Relaxed structures: SnGe3

In SnGe3, one Ge atom in 24 (next to 3 Ge and 1 Sn) was replaced by P or In. All runs used one cell of 32 atoms, in which the atoms and the lattice relaxed.

SnGe3 (P63mc), relaxed in LDA (CP2K):
{"group": "P6_3mc", "cell": {"a": 4.111, "c": 13.43}, "sites": [["Ge", "2a", 0, 0, 0.1005], ["Ge", "2b", "1/3", "2/3", 0.6553], ["Ge", "2b", "1/3", "2/3", 0.8371], ["Sn", "2a", 0, 0, 0.407]]}

P substituting for Ge (next to 3 Ge and 1 Sn) in SnGe3 (P63mc), 1 in 24, spin-polarized, relaxed in r2SCAN (our DFT code):
{"group": "P3m1", "cell": {"a": 8.362, "c": 13.653}, "sites": [["Ge", "1a", 0, 0, 0.8989], ["Ge", "1b", "1/3", "2/3", 0.6643], ["Ge", "1b", "1/3", "2/3", 0.8457], ["Ge", "1c", "2/3", "1/3", 0.1628], ["Ge", "1c", "2/3", "1/3", 0.3437], ["Ge", "3d", 0.0002, 0.5001, 0.8992], ["Ge", "3d", 0.1659, 0.3317, 0.1628], ["Ge", "3d", 0.1663, 0.3327, 0.3444], ["Ge", "3d", 0.3321, 0.166, 0.8442], ["Ge", "3d", 0.3339, 0.1669, 0.6618], ["Ge", "3d", 0.5016, 0.0033, 0.4012], ["P", "1a", 0, 0, 0.3996], ["Sn", "1a", 0, 0, 0.0918], ["Sn", "1a", 0, 0, 0.591], ["Sn", "3d", 0.0012, 0.5006, 0.5938], ["Sn", "3d", 0.5002, 0.0004, 0.0934]]}

P substituting for Ge (next to 3 Ge and 1 Sn) in SnGe3 (P63mc), 1 in 24, spin-polarized, relaxed in PBEsol (our DFT code):
{"group": "P3m1", "cell": {"a": 8.344, "c": 13.625}, "sites": [["Ge", "1a", 0, 0, 0.8986], ["Ge", "1b", "1/3", "2/3", 0.6647], ["Ge", "1b", "1/3", "2/3", 0.8462], ["Ge", "1c", "2/3", "1/3", 0.1635], ["Ge", "1c", "2/3", "1/3", 0.3447], ["Ge", "3d", 0.1657, 0.3315, 0.3452], ["Ge", "3d", 0.1659, 0.3317, 0.1634], ["Ge", "3d", 0.332, 0.166, 0.8443], ["Ge", "3d", 0.3336, 0.1668, 0.6619], ["Ge", "3d", 0.5, 0.0001, 0.8992], ["Ge", "3d", 0.501, 0.002, 0.4006], ["P", "1a", 0, 0, 0.3993], ["Sn", "1a", 0, 0, 0.0914], ["Sn", "1a", 0, 0, 0.5898], ["Sn", "3d", 0.0013, 0.5007, 0.593], ["Sn", "3d", 0.5002, 0.0003, 0.0931]]}

In substituting for Ge (next to 3 Ge and 1 Sn) in SnGe3 (P63mc), 1 in 24, relaxed in r2SCAN (our DFT code):
{"group": "P3m1", "cell": {"a": 8.365, "c": 13.811}, "sites": [["Ge", "1a", 0, 0, 0.9009], ["Ge", "1b", "1/3", "2/3", 0.6634], ["Ge", "1b", "1/3", "2/3", 0.8434], ["Ge", "1c", "2/3", "1/3", 0.1633], ["Ge", "1c", "2/3", "1/3", 0.3434], ["Ge", "3d", 0.004, 0.502, 0.3983], ["Ge", "3d", 0.1687, 0.3375, 0.1635], ["Ge", "3d", 0.1711, 0.3421, 0.3414], ["Ge", "3d", 0.3345, 0.1672, 0.6665], ["Ge", "3d", 0.3352, 0.1676, 0.8452], ["Ge", "3d", 0.5, 0.0001, 0.8998], ["In", "1a", 0, 0, 0.4003], ["Sn", "1a", 0, 0, 0.0941], ["Sn", "1a", 0, 0, 0.5989], ["Sn", "3d", 0.5002, 0.0004, 0.0908], ["Sn", "3d", 0.5003, 0.0006, 0.5918]]}

In substituting for Ge (next to 3 Ge and 1 Sn) in SnGe3 (P63mc), 1 in 24, relaxed in PBEsol (our DFT code):
{"group": "P3m1", "cell": {"a": 8.356, "c": 13.767}, "sites": [["Ge", "1a", 0, 0, 0.9001], ["Ge", "1b", "1/3", "2/3", 0.6638], ["Ge", "1b", "1/3", "2/3", 0.8442], ["Ge", "1c", "2/3", "1/3", 0.1641], ["Ge", "1c", "2/3", "1/3", 0.3448], ["Ge", "3d", 0.0001, 0.5, 0.8995], ["Ge", "3d", 0.0039, 0.502, 0.3979], ["Ge", "3d", 0.1688, 0.3376, 0.1638], ["Ge", "3d", 0.1711, 0.3422, 0.3421], ["Ge", "3d", 0.3349, 0.1674, 0.6664], ["Ge", "3d", 0.3352, 0.1676, 0.8456], ["In", "1a", 0, 0, 0.4], ["Sn", "1a", 0, 0, 0.0935], ["Sn", "1a", 0, 0, 0.5985], ["Sn", "3d", 0.5001, 0.0003, 0.5912], ["Sn", "3d", 0.5005, 0.0009, 0.0905]]}

In substituting for Ge (next to 3 Ge and 1 Sn) in SnGe3 (P63mc), 1 in 24, relaxed in LDA (CP2K):
{"group": "P3m1", "cell": {"a": 8.229, "c": 13.565}, "sites": [["Ge", "1a", 0, 0, 0.9011], ["Ge", "1b", "1/3", "2/3", 0.663], ["Ge", "1b", "1/3", "2/3", 0.8437], ["Ge", "1c", "2/3", "1/3", 0.1627], ["Ge", "1c", "2/3", "1/3", 0.3435], ["Ge", "3d", 0.0038, 0.5019, 0.3987], ["Ge", "3d", 0.1688, 0.3377, 0.163], ["Ge", "3d", 0.1711, 0.3422, 0.3415], ["Ge", "3d", 0.3345, 0.1673, 0.6662], ["Ge", "3d", 0.3352, 0.1676, 0.8454], ["Ge", "3d", 0.5, 0.0001, 0.8999], ["In", "1a", 0, 0, 0.4008], ["Sn", "1a", 0, 0, 0.0942], ["Sn", "1a", 0, 0, 0.5991], ["Sn", "3d", 0.5002, 0.0004, 0.0906], ["Sn", "3d", 0.5003, 0.0006, 0.592]]}
